Relaxed structures: Ba2TiSnO6

Hydrostatic pressure was applied to Ba2TiSnO6. The atoms and the lattice relaxed at each pressure.

Ba2TiSnO6 (Fm-3m), at 2 GPa, relaxed in PBEsol (GPAW):
{"group": "Fm-3m", "cell": {"a": 8.072}, "sites": [["Ba", "8c", 0.25, 0.25, 0.25], ["O", "24e", 0, 0, 0.244], ["Sn", "4b", 0, 0, 0.5], ["Ti", "4a", 0, 0, 0]]}

Ba2TiSnO6 (Fm-3m), at 4 GPa, relaxed in PBEsol (GPAW):
{"group": "Fm-3m", "cell": {"a": 8.042}, "sites": [["Ba", "8c", 0.25, 0.25, 0.25], ["O", "24e", 0, 0, 0.244], ["Sn", "4b", 0, 0, 0.5], ["Ti", "4a", 0, 0, 0]]}

Ba2TiSnO6 (Fm-3m), at 6 GPa, relaxed in PBEsol (GPAW):
{"group": "Fm-3m", "cell": {"a": 8.013}, "sites": [["Ba", "8c", 0.25, 0.25, 0.25], ["O", "24e", 0, 0, 0.244], ["Sn", "4b", 0, 0, 0.5], ["Ti", "4a", 0, 0, 0]]}

Ba2TiSnO6 (Fm-3m), at 8 GPa, relaxed in PBEsol (GPAW):
{"group": "Fm-3m", "cell": {"a": 7.986}, "sites": [["Ba", "8c", 0.25, 0.25, 0.25], ["O", "24e", 0, 0, 0.2441], ["Sn", "4b", 0, 0, 0.5], ["Ti", "4a", 0, 0, 0]]}
